Tetragonal LaZnAs2 from first principles

The starting structure is a calculated one from the Alexandria database (agm002324588).

We optimised the atoms and lattice with plane-wave r2SCAN in our DFT code, keeping the symmetry. We then ran GAM (VASP) on the result. For comparison we relaxed it with PBEsol (our DFT code) and the machine-learned potential SevenNet-l3i5.

Computing times, on virtual CPUs of a shared Intel Xeon server
Method | k-points | One run
r2SCAN (our DFT code) | 9×9×4 | 2 min on 1 CPU
r2SCAN (VASP) | 9×9×4 | not given
PBEsol (our DFT code) | 9×9×4 | 61 s on 1 CPU
GAM (VASP) | 9×9×4 | not given
r2SCAN (our DFT code, second run) | 9×9×4 | 72 s on 1 CPU
HSE06 (our DFT code) | 9×9×4 | 88 s on 8 CPUs
SevenNet-l3i5 | n/a | under 1 s on 1 CPU
One run is the wall time to compute the 8-atom cell from scratch, at fixed geometry with those k-points, plus any analysis of its bands, orbitals and charges, which differs between methods.

GAM is a nonseparable gradient functional of the Minnesota family, made for molecules, including those with transition metals. The density of states is a broadened average over interpolated bands, and can be 20% or more from the value at the Fermi level itself.

The crystal is tetragonal, P4/nmm (No. 129, origin choice 1), with a = 4.162 Å, c = 10.297 Å. Its sites are Zn 2a (0, 0, 0); As 2b (0, 0, 1/2), 2c (0, 1/2, 0.1475); La 2c (1/2, 0, 0.2839).

Property | Method and value
Formation energy (eV/atom) | r2SCAN gives −0.921, PBEsol gives −0.801, SevenNet-l3i5 gives −0.830
Volume per atom (Å³) | r2SCAN gives 22.30, PBEsol gives 21.15, SevenNet-l3i5 gives 22.59
Bulk modulus (GPa) | PBEsol gives 73
Density of states at E_F (states/eV per atom) | r2SCAN gives 0.30, PBEsol gives 0.37, GAM gives 0.49
Shear modulus (GPa) | PBEsol gives 31
Debye temperature from elasticity (K) | PBEsol gives 254
Highest phonon at Γ (cm⁻¹) | PBEsol gives 202, SevenNet-l3i5 gives 188

It has no band gap in r2SCAN. It has none in HSE06 either. With 12×12×5 k-points in place of 9×9×4, r2SCAN gives a density of states at E_F of 0.34 states/eV per atom.

At 0 K, PBEsol finds no imaginary vibration at the zone centre, though SevenNet-l3i5 finds it unstable, with imaginary vibration at the zone centre (down to 81i cm⁻¹).